Magnetic moments of Sr5V3Cr2O15 (P-3m1)

The starting structure is that of BaVO3 (P-3m1), with the V on one of its sites replaced by Cr, and Ba replaced by Sr.

VASP relaxed the atoms and the lattice in PBE+U, with PBE PAW potentials (O, V_pv, Cr_pv, Sr_sv), a 520 eV cutoff, Gaussian smearing of 0.05 eV, U = 3.25 eV on V d, U = 3.7 eV on Cr d and 5×5×2 k-points along the computed cell's own vectors. r2SCAN was run once at that geometry, with no U, from the same starting spins. Its potential for Cr has the 3p shell in the core. The spins are collinear and spin–orbit coupling is left out, so no moment has an orbital part. An atom's moment is the part within a sphere round it, so the atoms' moments needn't add up to the cell's. In a test, such moments on V to Ni lay typically 0.2 to 0.4 μB from measured ordered moments. In a test, a search of spin orders like the one below ended with antiparallel spins for three in four known antiferromagnets, and with parallel ones for seven in eight ferromagnets.

Computing times, on virtual CPUs of a shared server
Method | k-points | Work | Runs | Total CPU time
PBE+U (VASP) | 5×5×2 | 1 cell of 25 atoms, relaxed | 11 | 4.2 h
r2SCAN (VASP) | 5×5×2 | 1 cell of 25 atoms, fixed geometry | 1 | 94 min
A total includes any relaxation, mostly from another method's geometry, and further runs for band edges, spin states, other properties or references, whose cells and meshes can differ.

A machine-learned potential finds that the relaxed structure, once disturbed, distorts and gains about 7 meV per atom or more. The PBE+U formation energy is against the pure elements, each relaxed by the same method but with no U on V or Cr. It includes the fitted corrections of Wang et al. (2021) that the Materials Project uses: −0.687 eV for each O, −1.700 eV for each V and −1.999 eV for each Cr. In a test on known compounds, such values lay typically 0.05 eV per atom from measured enthalpies, and over 0.18 in one case of ten. It doesn't show whether the crystal is stable against other compounds.

The crystal is trigonal (P-3m1). Its 25-atom cell in POSCAR format:
Sr5V3Cr2O15
1.0
5.5904 0 0
-2.7952 4.8414 0
0 0 11.5085
O V Cr Sr
15 3 2 5
Direct
0.8429 0.1571 0.3962
0.8429 0.6859 0.3962
0.3141 0.1571 0.3962
0.6859 0.8429 0.6038
0.1571 0.3141 0.6038
0.1571 0.8429 0.6038
0.8374 0.1626 0.7991
0.8374 0.6749 0.7991
0.3251 0.1626 0.7991
0.6749 0.8374 0.2009
0.5 0 0
0 0.5 0
0.1626 0.3251 0.2009
0.1626 0.8374 0.2009
0.5 0.5 0
0 0 0.5
0 0 0.2788
0 0 0.7212
0.6667 0.3333 0.907
0.3333 0.6667 0.093
0.6667 0.3333 0.5876
0.3333 0.6667 0.4124
0.6667 0.3333 0.2004
0.3333 0.6667 0.7996
0 0 0

Spin moments in μB, in the same order of atoms:
PBE+U: 0.01 0.01 0.01 0.01 0.01 0.01 0.00 0.00 0.00 0.01 0.00 0.00 0.01 0.01 0.00 0.79 0.01 0.03 2.82 −2.81 0.00 0.00 0.00 0.00 0.00
r2SCAN: 0.02 0.02 0.02 0.01 0.01 0.01 0.00 0.00 0.00 0.01 0.00 0.00 0.01 0.01 0.00 0.55 0.07 0.18 2.66 −2.65 0.00 0.00 0.00 0.00 0.00

Net spin moment of the 25-atom cell: PBE+U gives 1.00 μB, r2SCAN gives 1.00 μB
Formation energy: PBE+U gives −2.806 eV/atom
Volume: PBE+U gives 12.46 Å³ per atom

In PBE+U the state given has antiparallel spins that don't cancel, and a gap at the computed k-points. Its spins started with sizes of 3 μB on some of the V and 4 μB on Cr. The crystal was first relaxed from a start with parallel spins, and two other patterns of signs were then tried at that geometry. The lower lay 39 meV per atom of Cr or V below the first state, so it was relaxed in its turn and is the one given. The first had parallel spins, with a net moment of 7.00 μB for this cell. An order that wasn't tried may lie lower. The relaxation kept the symmetry of the atoms and their starting spins. Any distortions of under 0.02 Å were then averaged out.